Relaxed structures: NbReS2Se2

Hydrostatic pressure was applied to NbReS2Se2. The atoms and the lattice relaxed at each pressure.

NbReS2Se2 (R3m), at 1 GPa, relaxed in PBE+D3(BJ) (VASP):
{"group": "R3m", "cell": {"a": 3.301, "c": 34.817}, "sites": [["Nb", "3a", 0, 0, 0.4966], ["Re", "3a", 0, 0, 0.9997], ["S", "3a", 0, 0, 0.2918], ["S", "3a", 0, 0, 0.7856], ["Se", "3a", 0, 0, 0.3808], ["Se", "3a", 0, 0, 0.8796]]}

NbReS2Se2 (R3m), at 2 GPa, relaxed in PBE+D3(BJ) (VASP):
{"group": "R3m", "cell": {"a": 3.288, "c": 34.561}, "sites": [["Nb", "3a", 0, 0, 0.4967], ["Re", "3a", 0, 0, 0.9995], ["S", "3a", 0, 0, 0.2912], ["S", "3a", 0, 0, 0.7853], ["Se", "3a", 0, 0, 0.3812], ["Se", "3a", 0, 0, 0.8802]]}

NbReS2Se2 (R3m), at 3 GPa, relaxed in PBE+D3(BJ) (VASP):
{"group": "R3m", "cell": {"a": 3.275, "c": 34.347}, "sites": [["Nb", "3a", 0, 0, 0.5032], ["Re", "3a", 0, 0, 0.0006], ["S", "3a", 0, 0, 0.215], ["S", "3a", 0, 0, 0.7094], ["Se", "3a", 0, 0, 0.1194], ["Se", "3a", 0, 0, 0.6185]]}
